Relaxed structures: In4Al3As6Sb

In In4Al3As6Sb, every As atom was replaced by N or P. Each began in the structure of In4Al3As6Sb, and the atoms and the lattice relaxed within its symmetry.

In4Al3As6Sb (R3m), relaxed in PBEsol (VASP):
{"group": "R3m", "cell": {"a": 4.232, "c": 72.468}, "sites": [["Al", "3a", 0, 0, 0.1055], ["Al", "3a", 0, 0, 0.2531], ["Al", "3a", 0, 0, 0.6793], ["As", "3a", 0, 0, 0.0029], ["As", "3a", 0, 0, 0.1394], ["As", "3a", 0, 0, 0.2869], ["As", "3a", 0, 0, 0.4291], ["As", "3a", 0, 0, 0.7132], ["As", "3a", 0, 0, 0.855], ["In", "3a", 0, 0, 0.3926], ["In", "3a", 0, 0, 0.5345], ["In", "3a", 0, 0, 0.8188], ["In", "3a", 0, 0, 0.9664], ["Sb", "3a", 0, 0, 0.5733]]}

In4Al3As6Sb (R3m), relaxed in SOGGA (VASP):
{"group": "R3m", "cell": {"a": 4.218, "c": 72.225}, "sites": [["Al", "3a", 0, 0, 0.3207], ["Al", "3a", 0, 0, 0.7468], ["Al", "3a", 0, 0, 0.8945], ["As", "3a", 0, 0, 0.145], ["As", "3a", 0, 0, 0.2868], ["As", "3a", 0, 0, 0.5709], ["As", "3a", 0, 0, 0.713], ["As", "3a", 0, 0, 0.8607], ["As", "3a", 0, 0, 0.9971], ["In", "3a", 0, 0, 0.0335], ["In", "3a", 0, 0, 0.1813], ["In", "3a", 0, 0, 0.4655], ["In", "3a", 0, 0, 0.6074], ["Sb", "3a", 0, 0, 0.4268]]}

In4Al3N6Sb (R3m), relaxed in PBEsol (VASP):
{"group": "R3m", "cell": {"a": 3.345, "c": 66.469}, "sites": [["Al", "3a", 0, 0, 0.1016], ["Al", "3a", 0, 0, 0.2713], ["Al", "3a", 0, 0, 0.6865], ["In", "3a", 0, 0, 0.394], ["In", "3a", 0, 0, 0.5211], ["In", "3a", 0, 0, 0.8091], ["In", "3a", 0, 0, 0.979], ["N", "3a", 0, 0, 0.0116], ["N", "3a", 0, 0, 0.1296], ["N", "3a", 0, 0, 0.2994], ["N", "3a", 0, 0, 0.4267], ["N", "3a", 0, 0, 0.7144], ["N", "3a", 0, 0, 0.8411], ["Sb", "3a", 0, 0, 0.5647]]}

In4Al3N6Sb (R3m), relaxed in SOGGA (VASP):
{"group": "R3m", "cell": {"a": 3.336, "c": 66.078}, "sites": [["Al", "3a", 0, 0, 0.3138], ["Al", "3a", 0, 0, 0.7293], ["Al", "3a", 0, 0, 0.8983], ["In", "3a", 0, 0, 0.0214], ["In", "3a", 0, 0, 0.1906], ["In", "3a", 0, 0, 0.4785], ["In", "3a", 0, 0, 0.606], ["N", "3a", 0, 0, 0.1585], ["N", "3a", 0, 0, 0.2857], ["N", "3a", 0, 0, 0.5733], ["N", "3a", 0, 0, 0.7011], ["N", "3a", 0, 0, 0.8702], ["N", "3a", 0, 0, 0.9887], ["Sb", "3a", 0, 0, 0.4345]]}

In4Al3P6Sb (R3m), relaxed in PBEsol (VASP):
{"group": "R3m", "cell": {"a": 4.101, "c": 70.293}, "sites": [["Al", "3a", 0, 0, 0.3202], ["Al", "3a", 0, 0, 0.7455], ["Al", "3a", 0, 0, 0.8948], ["In", "3a", 0, 0, 0.0328], ["In", "3a", 0, 0, 0.1821], ["In", "3a", 0, 0, 0.4667], ["In", "3a", 0, 0, 0.6074], ["P", "3a", 0, 0, 0.146], ["P", "3a", 0, 0, 0.2867], ["P", "3a", 0, 0, 0.5711], ["P", "3a", 0, 0, 0.7121], ["P", "3a", 0, 0, 0.8613], ["P", "3a", 0, 0, 0.9964], ["Sb", "3a", 0, 0, 0.4269]]}

In4Al3P6Sb (R3m), relaxed in SOGGA (VASP):
{"group": "R3m", "cell": {"a": 4.088, "c": 70.071}, "sites": [["Al", "3a", 0, 0, 0.3202], ["Al", "3a", 0, 0, 0.7455], ["Al", "3a", 0, 0, 0.8949], ["In", "3a", 0, 0, 0.0327], ["In", "3a", 0, 0, 0.1821], ["In", "3a", 0, 0, 0.4668], ["In", "3a", 0, 0, 0.6074], ["P", "3a", 0, 0, 0.1461], ["P", "3a", 0, 0, 0.2866], ["P", "3a", 0, 0, 0.5711], ["P", "3a", 0, 0, 0.712], ["P", "3a", 0, 0, 0.8613], ["P", "3a", 0, 0, 0.9964], ["Sb", "3a", 0, 0, 0.427]]}

In4Al3P6Sb (R3m), held on the lattice of In4Al3As6Sb, relaxed in r2SCAN (VASP):
{"group": "R3m", "cell": {"a": 4.238, "c": 72.657}, "sites": [["Al", "3a", 0, 0, 0.1055], ["Al", "3a", 0, 0, 0.2545], ["Al", "3a", 0, 0, 0.68], ["In", "3a", 0, 0, 0.3925], ["In", "3a", 0, 0, 0.5333], ["In", "3a", 0, 0, 0.8179], ["In", "3a", 0, 0, 0.967], ["P", "3a", 0, 0, 0.0034], ["P", "3a", 0, 0, 0.1387], ["P", "3a", 0, 0, 0.2877], ["P", "3a", 0, 0, 0.4288], ["P", "3a", 0, 0, 0.7132], ["P", "3a", 0, 0, 0.854], ["Sb", "3a", 0, 0, 0.5735]]}

In4Al3P6Sb (R3m), held on the lattice of In4Al3As6Sb, relaxed in PBEsol (VASP):
{"group": "R3m", "cell": {"a": 4.232, "c": 72.467}, "sites": [["Al", "3a", 0, 0, 0.32], ["Al", "3a", 0, 0, 0.7455], ["Al", "3a", 0, 0, 0.8946], ["In", "3a", 0, 0, 0.0329], ["In", "3a", 0, 0, 0.1821], ["In", "3a", 0, 0, 0.4668], ["In", "3a", 0, 0, 0.6075], ["P", "3a", 0, 0, 0.146], ["P", "3a", 0, 0, 0.2867], ["P", "3a", 0, 0, 0.5712], ["P", "3a", 0, 0, 0.7121], ["P", "3a", 0, 0, 0.8612], ["P", "3a", 0, 0, 0.9966], ["Sb", "3a", 0, 0, 0.4266]]}

In4Al3P6Sb (R3m), held on the lattice of In4Al3As6Sb, relaxed in SOGGA (VASP):
{"group": "R3m", "cell": {"a": 4.218, "c": 72.226}, "sites": [["Al", "3a", 0, 0, 0.32], ["Al", "3a", 0, 0, 0.7455], ["Al", "3a", 0, 0, 0.8946], ["In", "3a", 0, 0, 0.0329], ["In", "3a", 0, 0, 0.1821], ["In", "3a", 0, 0, 0.4669], ["In", "3a", 0, 0, 0.6075], ["P", "3a", 0, 0, 0.146], ["P", "3a", 0, 0, 0.2866], ["P", "3a", 0, 0, 0.5712], ["P", "3a", 0, 0, 0.7121], ["P", "3a", 0, 0, 0.8612], ["P", "3a", 0, 0, 0.9966], ["Sb", "3a", 0, 0, 0.4267]]}
